Relaxed structures: CoFe

In CoFe, every Co atom was replaced by Ni, Pd or Pt. Each began in the structure of CoFe, and the atoms and the lattice relaxed within its symmetry.

CoFe (R-3m), spin-polarized, relaxed in PBEsol:
{"group": "R-3m", "cell": {"a": 2.435, "c": 24.08}, "sites": [["Co", "6c", 0, 0, 0.3749], ["Fe", "6c", 0, 0, 0.1258]]}

NiFe (R-3m), spin-polarized, unstable to distortion according to a learned potential, relaxed in PBEsol:
{"group": "R-3m", "cell": {"a": 2.439, "c": 24.093}, "sites": [["Fe", "6c", 0, 0, 0.1258], ["Ni", "6c", 0, 0, 0.3755]]}

PtFe (R-3m), spin-polarized, not the ground state, unstable to distortion according to a learned potential, relaxed in PBEsol:
{"group": "R-3m", "cell": {"a": 2.662, "c": 26.131}, "sites": [["Fe", "6c", 0, 0, 0.1289], ["Pt", "6c", 0, 0, 0.3807]]}
